Relaxed structures: WRuSi

In WRuSi, every Ru atom was replaced by Mo, Pd or Pt. Each began in the structure of WRuSi, and the atoms and the lattice relaxed within its symmetry.

WRuSi (F-43m), relaxed in RPBE (VASP):
{"group": "F-43m", "cell": {"a": 5.848}, "sites": [["Ru", "4a", 0, 0, 0], ["Si", "4c", 0.25, 0.25, 0.25], ["W", "4d", 0.25, 0.25, 0.75]]}

WRuSi (F-43m), relaxed in r2SCAN (our DFT code):
{"group": "F-43m", "cell": {"a": 5.792}, "sites": [["Ru", "4a", 0, 0, 0], ["Si", "4c", 0.25, 0.25, 0.25], ["W", "4d", 0.25, 0.25, 0.75]]}

WMoSi (F-43m), unstable to distortion according to a learned potential, relaxed in RPBE (VASP):
{"group": "F-43m", "cell": {"a": 6.011}, "sites": [["Mo", "4a", 0, 0, 0], ["Si", "4c", 0.25, 0.25, 0.25], ["W", "4d", 0.25, 0.25, 0.75]]}

WMoSi (F-43m), unstable to distortion according to a learned potential, relaxed in r2SCAN (our DFT code):
{"group": "F-43m", "cell": {"a": 5.959}, "sites": [["Mo", "4a", 0, 0, 0], ["Si", "4c", 0.25, 0.25, 0.25], ["W", "4d", 0.25, 0.25, 0.75]]}

WPdSi (F-43m), unstable to distortion according to a learned potential, relaxed in RPBE (VASP):
{"group": "F-43m", "cell": {"a": 5.928}, "sites": [["Pd", "4a", 0, 0, 0], ["Si", "4c", 0.25, 0.25, 0.25], ["W", "4d", 0.25, 0.25, 0.75]]}

WPdSi (F-43m), unstable to distortion according to a learned potential, relaxed in r2SCAN (our DFT code):
{"group": "F-43m", "cell": {"a": 5.862}, "sites": [["Pd", "4a", 0, 0, 0], ["Si", "4c", 0.25, 0.25, 0.25], ["W", "4d", 0.25, 0.25, 0.75]]}

WPtSi (F-43m), unstable to distortion according to a learned potential, relaxed in RPBE (VASP):
{"group": "F-43m", "cell": {"a": 5.96}, "sites": [["Pt", "4a", 0, 0, 0], ["Si", "4c", 0.25, 0.25, 0.25], ["W", "4d", 0.25, 0.25, 0.75]]}

WPtSi (F-43m), unstable to distortion according to a learned potential, relaxed in r2SCAN (our DFT code):
{"group": "F-43m", "cell": {"a": 5.899}, "sites": [["Pt", "4a", 0, 0, 0], ["Si", "4c", 0.25, 0.25, 0.25], ["W", "4d", 0.25, 0.25, 0.75]]}

WMoSi (F-43m), held on the lattice of WRuSi, relaxed in PBEsol (our DFT code):
{"group": "F-43m", "cell": {"a": 5.771}, "sites": [["Mo", "4a", 0, 0, 0], ["Si", "4c", 0.25, 0.25, 0.25], ["W", "4d", 0.25, 0.25, 0.75]]}

WMoSi (F-43m), held on the lattice of WRuSi, relaxed in RPBE (VASP):
{"group": "F-43m", "cell": {"a": 5.848}, "sites": [["Mo", "4a", 0, 0, 0], ["Si", "4c", 0.25, 0.25, 0.25], ["W", "4d", 0.25, 0.25, 0.75]]}

WMoSi (F-43m), held on the lattice of WRuSi, relaxed in r2SCAN (our DFT code):
{"group": "F-43m", "cell": {"a": 5.792}, "sites": [["Mo", "4a", 0, 0, 0], ["Si", "4c", 0.25, 0.25, 0.25], ["W", "4d", 0.25, 0.25, 0.75]]}
